Cubic CoAgAl from first principles

CoAgAl was modelled from CoCuAl (I-4m2; itself made from Al2Cu by substitution) by replacing Cu by Ag.

We optimised the atoms and lattice with plane-wave r2SCAN in VASP, keeping the symmetry. For comparison we relaxed it with PBEsol (VASP) and the machine-learned potential SevenNet-l3i5.

Computing times, on virtual CPUs of a shared Intel Xeon server
Method | k-points | One run
r2SCAN (VASP) | 12×12×12 | not given
r2SCAN (GPAW) | 12×12×12 | 2.1 min on 4 CPUs
PBEsol (VASP) | 12×12×12 | not given
LAK (VASP) | 12×12×12 | not given
SevenNet-l3i5 | n/a | under 1 s on 1 CPU
One run is the wall time to compute the 3-atom cell from scratch, at fixed geometry with those k-points, plus any analysis of its bands, orbitals and charges, which differs between methods.

A machine-learned potential finds that this structure, once disturbed, distorts and gains at least 171 meV per atom. r2SCAN tends to overstate a metal's moments. The density of states is a broadened average over interpolated bands, and can be 20% or more from the value at the Fermi level itself. Bulk CoAgAl was computed with parallel spins. At its relaxed geometry under PBEsol, the lower of two antiparallel starts ends about 15 meV per magnetic atom lower, so the moment, gap and stability given are not the ground state's. That test may not hold for r2SCAN, which finds much larger moments.

Property | Method and value
Formation energy (eV/atom) | r2SCAN gives 0.524, PBEsol gives 0.511, SevenNet-l3i5 gives 0.437
Spin moment per atom (μB) | r2SCAN gives 0.61, PBEsol gives 0.38
Volume per atom (Å³) | r2SCAN gives 17.36, PBEsol gives 16.46, SevenNet-l3i5 gives 17.35
Density of states at E_F (states/eV per atom) | r2SCAN gives 0.95, PBEsol gives 1.67

It has no band gap in r2SCAN, and the states at the Fermi level are mainly Co d.

At 0 K, SevenNet-l3i5 finds it unstable against strain. In r2SCAN it is unstable against its elements.

data_CoAgAl
_symmetry_space_group_name_H-M 'F-43m'
_symmetry_Int_Tables_number 216
_cell_length_a 5.928
_cell_length_b 5.928
_cell_length_c 5.928
_cell_angle_alpha 90
_cell_angle_beta 90
_cell_angle_gamma 90
loop_
_atom_site_label
_atom_site_fract_x
_atom_site_fract_y
_atom_site_fract_z
Al1 0.25 0.25 0.25
Co1 0.25 0.25 0.75
Ag1 0 0 0.5